Crystal record: Ag10AlCd (C2/m)

Ag10AlCd was built from Ag5Al (C2/m) by replacing 50% of the Al by Cd in an ordered pattern.

How was it computed?
Structure relaxed by r2SCAN in the program VASP. Relaxed separately: PBEsol (VASP) and the machine-learned potential MACE-MPA-0.

Computing times, on virtual CPUs of a shared AMD EPYC server
Method | k-points | One run
r2SCAN (VASP) | 6×5×5 | not given
r2SCAN (GPAW) | 6×5×5 | 6.9 min on 8 CPUs
PBEsol (VASP) | 6×5×5 | not given
r2SCAN-L (VASP) | 6×5×5 | not given
MACE-MPA-0 | n/a | under 1 s on 1 CPU
One run is the wall time to compute the 12-atom cell from scratch, at fixed geometry with those k-points, plus any analysis of its bands, orbitals and charges, which differs between methods.

The density of states is a broadened average over interpolated bands, and can be 20% or more from the value at the Fermi level itself. The k-mesh alone can make changes of about 3% in the density of states, so its trend here is hardly resolved.

Where are the atoms?
The crystal is monoclinic (C2/m). Its primitive cell in POSCAR format:
Ag10AlCd
1.0
4.9973 0 0.0407
-0.8517 -4.3818 -4.7554
-0.8517 4.3818 -4.7554
Cd Al Ag
1 1 10
Direct
0.25 0.75 0.75
0.75 0.25 0.25
0.9911 0.0027 0.0027
0.5089 0.4973 0.4973
0.5001 0.1697 0.8398
0.9999 0.6602 0.3303
0.5001 0.8398 0.1697
0.9999 0.3303 0.6602
0.25 0.0867 0.4133
0.75 0.5788 0.9212
0.25 0.4133 0.0867
0.75 0.9212 0.5788

What is known of its stability?
At 0 K, MACE-MPA-0 finds no imaginary vibration in a supercell of 24 atoms.

What does the calculation predict?
Property | r2SCAN | PBEsol | MACE-MPA-0
Formation energy (eV/atom) | −0.029 | −0.053 | −0.040
Volume per atom (Å³) | 17.33 | 16.74 | 17.98
Bulk modulus (GPa) | n/a | n/a | 79
Density of states within 0.4 eV of E_F (states/eV per atom) | 0.27 | 0.28 | n/a

It has no band gap in r2SCAN, and the states at the Fermi level are mainly Ag d and Ag p.